Relaxed structures: ScIn3AlN5

In ScIn3AlN5, a fraction x of the Sc atoms was replaced by Ga. Every composition used one cell of 20 atoms with 2 of these sites, and the atoms and the lattice relaxed.

ScIn3AlN5 (Imm2), relaxed in HSE06:
{"group": "Imm2", "cell": {"a": 3.429, "b": 3.431, "c": 23.99}, "sites": [["Al", "2a", 0, 0, 0.998], ["In", "2a", 0, 0, 0.1977], ["In", "2a", 0, 0, 0.5903], ["In", "2a", 0, 0, 0.8051], ["N", "2b", 0, 0.5, 0.1441], ["N", "2b", 0, 0.5, 0.3594], ["N", "2b", 0, 0.5, 0.5364], ["N", "2b", 0, 0.5, 0.7514], ["N", "2b", 0, 0.5, 0.9589], ["Sc", "2a", 0, 0, 0.4089]]}

ScIn3AlN5 (Imm2), relaxed in PBEsol:
{"group": "Imm2", "cell": {"a": 3.43, "b": 3.433, "c": 23.945}, "sites": [["Al", "2a", 0, 0, 0.9975], ["In", "2a", 0, 0, 0.1978], ["In", "2a", 0, 0, 0.59], ["In", "2a", 0, 0, 0.8055], ["N", "2b", 0, 0.5, 0.1441], ["N", "2b", 0, 0.5, 0.36], ["N", "2b", 0, 0.5, 0.5359], ["N", "2b", 0, 0.5, 0.7517], ["N", "2b", 0, 0.5, 0.9586], ["Sc", "2a", 0, 0, 0.4089]]}

ScIn3AlN5 (Imm2), relaxed in r2SCAN+D3(BJ)+SOC:
{"group": "Imm2", "cell": {"a": 3.423, "b": 3.425, "c": 23.994}, "sites": [["Al", "2a", 0, 0, 0.9978], ["In", "2a", 0, 0, 0.1976], ["In", "2a", 0, 0, 0.59], ["In", "2a", 0, 0, 0.8053], ["N", "2b", 0, 0.5, 0.144], ["N", "2b", 0, 0.5, 0.3597], ["N", "2b", 0, 0.5, 0.5359], ["N", "2b", 0, 0.5, 0.7515], ["N", "2b", 0, 0.5, 0.9591], ["Sc", "2a", 0, 0, 0.4091]]}

ScIn3AlN5 (Imm2), relaxed in HSE12s:
{"group": "Imm2", "cell": {"a": 3.418, "b": 3.419, "c": 23.922}, "sites": [["Al", "2a", 0, 0, 0.9981], ["In", "2a", 0, 0, 0.1976], ["In", "2a", 0, 0, 0.5903], ["In", "2a", 0, 0, 0.8049], ["N", "2b", 0, 0.5, 0.1441], ["N", "2b", 0, 0.5, 0.3592], ["N", "2b", 0, 0.5, 0.5366], ["N", "2b", 0, 0.5, 0.7513], ["N", "2b", 0, 0.5, 0.9591], ["Sc", "2a", 0, 0, 0.4089]]}

ScGaIn6Al2N10 (C2), relaxed in HSE06:
{"group": "C2", "cell": {"a": 4.812, "b": 23.811, "c": 4.812, "beta": 90.02}, "sites": [["Al", "2a", 0, 0.0046, 0], ["Al", "2b", 0, 0.5046, 0.5], ["Ga", "2b", 0, 0.0906, 0.5], ["In", "2a", 0, 0.1923, 0], ["In", "2a", 0, 0.4097, 0], ["In", "2a", 0, 0.8018, 0], ["In", "2b", 0, 0.3011, 0.5], ["In", "2b", 0, 0.6924, 0.5], ["In", "2b", 0, 0.9115, 0.5], ["N", "4c", 0.2399, 0.1375, 0.7398], ["N", "4c", 0.2401, 0.044, 0.2599], ["N", "4c", 0.2465, 0.4655, 0.2464], ["N", "4c", 0.2487, 0.747, 0.7518], ["N", "4c", 0.249, 0.856, 0.2523], ["Sc", "2a", 0, 0.5912, 0]]}

ScGaIn6Al2N10 (C2), relaxed in PBEsol:
{"group": "C2", "cell": {"a": 4.817, "b": 23.782, "c": 4.817, "beta": 90.0}, "sites": [["Al", "2a", 0, 0.0049, 0], ["Al", "2b", 0, 0.5049, 0.5], ["Ga", "2b", 0, 0.0906, 0.5], ["In", "2a", 0, 0.192, 0], ["In", "2a", 0, 0.4098, 0], ["In", "2a", 0, 0.8018, 0], ["In", "2b", 0, 0.301, 0.5], ["In", "2b", 0, 0.6921, 0.5], ["In", "2b", 0, 0.9117, 0.5], ["N", "4c", 0.2401, 0.137, 0.7399], ["N", "4c", 0.2404, 0.0443, 0.2596], ["N", "4c", 0.2464, 0.4659, 0.2463], ["N", "4c", 0.2487, 0.7467, 0.7518], ["N", "4c", 0.2489, 0.856, 0.2526], ["Sc", "2a", 0, 0.5912, 0]]}

ScGaIn6Al2N10 (C2), relaxed in r2SCAN:
{"group": "C2", "cell": {"a": 4.818, "b": 23.906, "c": 4.818, "beta": 90.02}, "sites": [["Al", "2a", 0, 0.0048, 0], ["Al", "2b", 0, 0.5048, 0.5], ["Ga", "2b", 0, 0.0905, 0.5], ["In", "2a", 0, 0.1921, 0], ["In", "2a", 0, 0.4099, 0], ["In", "2a", 0, 0.8018, 0], ["In", "2b", 0, 0.3011, 0.5], ["In", "2b", 0, 0.6922, 0.5], ["In", "2b", 0, 0.9117, 0.5], ["N", "4c", 0.2395, 0.1371, 0.7393], ["N", "4c", 0.2398, 0.044, 0.2603], ["N", "4c", 0.2463, 0.466, 0.2461], ["N", "4c", 0.2487, 0.7468, 0.7519], ["N", "4c", 0.2489, 0.8561, 0.2526], ["Sc", "2a", 0, 0.5911, 0]]}

ScGaIn6Al2N10 (C2), relaxed in r2SCAN+D3(BJ)+SOC:
{"group": "C2", "cell": {"a": 4.804, "b": 23.813, "c": 4.804, "beta": 90.02}, "sites": [["Al", "2a", 0, 0.0049, 0], ["Al", "2b", 0, 0.5048, 0.5], ["Ga", "2b", 0, 0.0904, 0.5], ["In", "2a", 0, 0.192, 0], ["In", "2a", 0, 0.4099, 0], ["In", "2a", 0, 0.8018, 0], ["In", "2b", 0, 0.3011, 0.5], ["In", "2b", 0, 0.6921, 0.5], ["In", "2b", 0, 0.9118, 0.5], ["N", "4c", 0.2394, 0.137, 0.7392], ["N", "4c", 0.2397, 0.044, 0.2603], ["N", "4c", 0.2462, 0.4661, 0.246], ["N", "4c", 0.2486, 0.7468, 0.7519], ["N", "4c", 0.2489, 0.8561, 0.2527], ["Sc", "2a", 0, 0.591, 0]]}

ScGaIn6Al2N10 (C2), relaxed in HSE12s:
{"group": "C2", "cell": {"a": 4.795, "b": 23.737, "c": 4.795, "beta": 90.03}, "sites": [["Al", "2a", 0, 0.0046, 0], ["Al", "2b", 0, 0.5045, 0.5], ["Ga", "2b", 0, 0.0906, 0.5], ["In", "2a", 0, 0.1924, 0], ["In", "2a", 0, 0.4097, 0], ["In", "2a", 0, 0.8018, 0], ["In", "2b", 0, 0.3011, 0.5], ["In", "2b", 0, 0.6925, 0.5], ["In", "2b", 0, 0.9114, 0.5], ["N", "4c", 0.2396, 0.1376, 0.7394], ["N", "4c", 0.2398, 0.044, 0.2602], ["N", "4c", 0.2465, 0.4654, 0.2463], ["N", "4c", 0.2487, 0.747, 0.7517], ["N", "4c", 0.249, 0.856, 0.2523], ["Sc", "2a", 0, 0.5911, 0]]}

GaIn3AlN5 (Imm2), relaxed in PBEsol:
{"group": "Imm2", "cell": {"a": 3.362, "b": 3.362, "c": 23.891}, "sites": [["Al", "2a", 0, 0, 0.9933], ["Ga", "2a", 0, 0, 0.409], ["In", "2a", 0, 0, 0.1993], ["In", "2a", 0, 0, 0.5889], ["In", "2a", 0, 0, 0.8096], ["N", "2b", 0, 0.5, 0.1441], ["N", "2b", 0, 0.5, 0.3652], ["N", "2b", 0, 0.5, 0.533], ["N", "2b", 0, 0.5, 0.7545], ["N", "2b", 0, 0.5, 0.9532]]}

GaIn3AlN5 (Imm2), relaxed in r2SCAN:
{"group": "Imm2", "cell": {"a": 3.362, "b": 3.363, "c": 23.973}, "sites": [["Al", "2a", 0, 0, 0.9931], ["Ga", "2a", 0, 0, 0.4091], ["In", "2a", 0, 0, 0.1993], ["In", "2a", 0, 0, 0.5888], ["In", "2a", 0, 0, 0.8098], ["N", "2b", 0, 0.5, 0.144], ["N", "2b", 0, 0.5, 0.3654], ["N", "2b", 0, 0.5, 0.5328], ["N", "2b", 0, 0.5, 0.7545], ["N", "2b", 0, 0.5, 0.9532]]}

GaIn3AlN5 (Imm2), relaxed in r2SCAN+D3(BJ)+SOC:
{"group": "Imm2", "cell": {"a": 3.352, "b": 3.352, "c": 23.896}, "sites": [["Al", "2a", 0, 0, 0.9931], ["Ga", "2a", 0, 0, 0.4091], ["In", "2a", 0, 0, 0.1993], ["In", "2a", 0, 0, 0.5887], ["In", "2a", 0, 0, 0.8098], ["N", "2b", 0, 0.5, 0.144], ["N", "2b", 0, 0.5, 0.3654], ["N", "2b", 0, 0.5, 0.5327], ["N", "2b", 0, 0.5, 0.7546], ["N", "2b", 0, 0.5, 0.9533]]}

GaIn3AlN5 (Imm2), relaxed in HSE12s:
{"group": "Imm2", "cell": {"a": 3.347, "b": 3.348, "c": 23.777}, "sites": [["Al", "2a", 0, 0, 0.9933], ["Ga", "2a", 0, 0, 0.409], ["In", "2a", 0, 0, 0.1993], ["In", "2a", 0, 0, 0.5889], ["In", "2a", 0, 0, 0.8096], ["N", "2b", 0, 0.5, 0.1441], ["N", "2b", 0, 0.5, 0.3649], ["N", "2b", 0, 0.5, 0.5333], ["N", "2b", 0, 0.5, 0.7544], ["N", "2b", 0, 0.5, 0.9532]]}
